Relaxed structures: InSb

One point defect at a time was put into InSb: Sb vacancy; In-on-Sb antisite; Sb interstitial. The perfect cell has 32 atoms. Its lattice was held, and the atoms relaxed.

A neutral Sb vacancy in InSb (F-43m), 32-atom cell, relaxed in LDA (Quantum ESPRESSO):
{"group": "I-43m", "cell": {"a": 12.887}, "sites": [["In", "8c", 0.1005, 0.1005, 0.8995], ["In", "24g", 0.1264, 0.3721, 0.6279], ["Sb", "6b", 0, 0, 0.5], ["Sb", "24g", 0.0024, 0.2436, 0.7564]]}

A neutral In-on-Sb antisite in InSb (F-43m), 32-atom cell, relaxed in LDA (Quantum ESPRESSO):
{"group": "I-43m", "cell": {"a": 12.887}, "sites": [["In", "2a", 0, 0, 0], ["In", "8c", 0.1223, 0.1223, 0.8777], ["In", "24g", 0.1245, 0.1245, 0.3736], ["Sb", "6b", 0, 0, 0.5], ["Sb", "24g", 0.0013, 0.2498, 0.7502]]}

A neutral Sb interstitial in InSb (F-43m), 32-atom cell, relaxed in LDA (Quantum ESPRESSO):
33
Lattice="-6.4434 -6.4434 6.4434 -6.4434 6.4434 6.4434 -6.4434 -6.4434 -6.4434" pbc="T T T"
In -9.226 -6.499 -3.162
In -6.444 -3.22 -3.06
Sb -11.161 -4.941 -1.689
Sb -8.054 -1.69 -1.429
In -10.913 -8.373 -1.288
In -6.309 -0.051 -0.034
In -9.748 -3.322 0.075
In -3.305 -3.293 0.104
Sb -7.976 -4.918 1.523
Sb -14.333 -11.232 1.571
Sb -14.419 -4.741 1.7
Sb -11.167 -1.571 1.687
Sb -4.718 -1.529 1.724
Sb -11.315 -7.97 1.774
In -6.48 -3.222 3.126
In -15.881 -6.483 3.276
In -9.438 -6.494 3.266
In -12.771 -3.154 3.299
In -9.393 -0.036 3.261
In -6.309 3.259 3.277
Sb -11.177 -4.901 4.778
Sb -11.167 1.538 4.797
Sb -8.054 4.654 4.916
Sb -8.008 -1.728 4.953
Sb -14.43 -1.871 5.097
In -12.771 -0.073 6.38
In -6.48 0.099 6.448
In -6.444 6.285 6.445
In -9.708 -3.295 6.52
Sb -17.029 -4.253 7.479
Sb -14.306 -4.801 8.027
Sb -11.177 -1.552 8.127
Sb -11.315 1.452 11.195
